Crystal record: Sc4IrCu2Al (R-3m)

The starting structure is a calculated one from the Alexandria database (agm004798287).

The geometry is from r2SCAN (our DFT code, 500 eV cutoff) under symmetry constraints. Single-point runs followed with the hybrid HSE06 (our DFT code). Values from PBEsol (our DFT code) and the machine-learned potential PET-MAD-S 1.6 follow a separate relaxation.

Computing times, on virtual CPUs of a shared Intel Xeon server
Method | k-points | One run
r2SCAN (our DFT code) | 9×9×9 | 2.4 min on 1 CPU
r2SCAN (VASP) | 9×9×9 | not given
PBEsol (our DFT code) | 9×9×9 | 76 s on 1 CPU
r2SCAN+SOC (our DFT code) | 9×9×9 | 2.9 min on 2 CPUs
HSE06 (our DFT code) | 9×9×9 | 62 s on 16 CPUs
HISS (our DFT code) | 9×9×9 | 72 s on 16 CPUs
PET-MAD-S 1.6 | n/a | under 1 s on 1 CPU
One run is the wall time to compute the 8-atom cell from scratch, at fixed geometry with those k-points, plus any analysis of its bands, orbitals and charges, which differs between methods.

HSE06 tends to make a metal's bands too wide and its moments too large, so a GGA is often nearer to measurement. The density of states is a broadened average over interpolated bands, and can be 20% or more from the value at the Fermi level itself.

The crystal is trigonal (R-3m). Its primitive cell in fractional coordinates:
a, b, c = 4.621, 4.621, 8.046 Å; α, β, γ = 106.69°, 106.69°, 60°
Al 0.5 0.5 0.5
Sc 0.1185 0.1185 0.3556
Sc 0.8815 0.8815 0.6444
Sc 0.3702 0.3702 0.1106
Sc 0.6298 0.6298 0.8894
Cu 0.2409 0.2409 0.7228
Cu 0.7591 0.7591 0.2772
Ir 0 0 0

Property | r2SCAN | HSE06 | PBEsol | PET-MAD-S 1.6
Formation energy (eV/atom) | −0.590 | n/a | −0.536 | −0.573
Volume per atom (Å³) | 17.55 | n/a | 17.12 | 17.55
Bulk modulus (GPa) | n/a | n/a | 107 | 90
Density of states at E_F (states/eV per atom) | 0.56 | 0.46 | 0.60 | n/a
Shear modulus (GPa) | n/a | n/a | 47 | 44
Debye temperature from elasticity (K) | n/a | n/a | 352 | 340
Highest phonon at Γ (cm⁻¹) | n/a | n/a | 314 | 300

It has no band gap in r2SCAN. It has none in HSE06 or HISS either.

At 0 K, PBEsol finds no imaginary vibration at the zone centre.